Relaxed structures: SbSeI

Biaxial strain was applied to SbSeI in the (100) plane. Positive strain is tensile. The atoms and the rest of the lattice relaxed, so that the only stress is the imposed one.

SbSeI (Pnma), -2.4% biaxial strain in the (100) plane, relaxed in PBE+D3(BJ) (VASP):
{"group": "Pnma", "cell": {"a": 8.773, "b": 4.009, "c": 10.153}, "sites": [["I", "4c", 0.017, 0.75, 0.6647], ["Sb", "4c", 0.1239, 0.75, 0.132], ["Se", "4c", 0.1651, 0.25, 0.9454]]}

SbSeI (Pnma), -1.2% biaxial strain in the (100) plane, relaxed in PBE+D3(BJ) (VASP):
{"group": "Pnma", "cell": {"a": 8.701, "b": 4.058, "c": 10.278}, "sites": [["I", "4c", 0.0165, 0.75, 0.6683], ["Sb", "4c", 0.1237, 0.75, 0.1306], ["Se", "4c", 0.1669, 0.25, 0.9478]]}

SbSeI (Pnma), +1.2% biaxial strain in the (100) plane, relaxed in PBE+D3(BJ) (VASP):
{"group": "Pnma", "cell": {"a": 8.548, "b": 4.156, "c": 10.527}, "sites": [["I", "4c", 0.0157, 0.75, 0.6765], ["Sb", "4c", 0.1234, 0.75, 0.1276], ["Se", "4c", 0.1706, 0.25, 0.9524]]}

SbSeI (Pnma), +2.4% biaxial strain in the (100) plane, relaxed in PBE+D3(BJ) (VASP):
{"group": "Pnma", "cell": {"a": 8.466, "b": 4.206, "c": 10.652}, "sites": [["I", "4c", 0.0153, 0.75, 0.6809], ["Sb", "4c", 0.1233, 0.75, 0.1261], ["Se", "4c", 0.1726, 0.25, 0.9546]]}

SbSeI (Pnma), +2.4% biaxial strain in the (100) plane, other dimensions held, relaxed in PBE+D3(BJ) (VASP):
{"group": "P2_1/c", "cell": {"a": 4.206, "b": 10.652, "c": 8.621, "beta": 90.01}, "sites": [["I", "4e", 0.25, 0.6799, 0.983], ["Sb", "4e", 0.2499, 0.1273, 0.8809], ["Se", "4e", 0.25, 0.0445, 0.1704]]}
